Relaxed structures: InTaS2Se2

In a sheet of InTaS2Se2, every In atom was replaced by Al or Lu. Each began in the structure of InTaS2Se2, and the atoms and the in-plane lattice relaxed within its symmetry.

A sheet of InTaS2Se2, relaxed in PBE (VASP):
6
Lattice="6.8876 0 0 0 3.6659 0 0 0 16.0632" pbc="T T F"
S 0.798 1.833 6.424
S 4.666 0 6.649
Ta 6.813 0 7.685
In 3.699 1.833 8.325
Se 2.072 0 9.355
Se 6.059 1.833 9.555

A sheet of AlTaS2Se2, unstable to distortion according to a learned potential, relaxed in PBE (VASP):
6
Lattice="6.2408 0 0 0 3.48 0 0 0 15.9537" pbc="T T F"
S 1.043 1.74 6.502
S 4.105 0 6.595
Ta 6.192 0 7.822
Al 3.15 1.74 7.973
Se 2.086 0 9.429
Se 5.267 1.74 9.535

A sheet of LuTaS2Se2, unstable to distortion according to a learned potential, relaxed in PBE (VASP):
6
Lattice="6.5379 0 0 0 3.6805 0 0 0 16.1309" pbc="T T F"
S 4.564 0 6.578
S 0.945 1.84 6.638
Lu 3.282 1.84 7.945
Ta 0 0 8.005
Se 2.029 0 9.6
Se 5.524 1.84 9.622

A sheet of LuTaS2Se2, held on the lattice of InTaS2Se2, relaxed in PBE (VASP):
6
Lattice="6.8872 0 0 0 3.6735 0 0 0 16.0632" pbc="T T F"
S 4.833 0 6.568
S 1.005 1.837 6.599
Ta 6.871 0 7.911
Lu 3.463 1.837 7.91
Se 2.091 0 9.48
Se 5.843 1.837 9.525
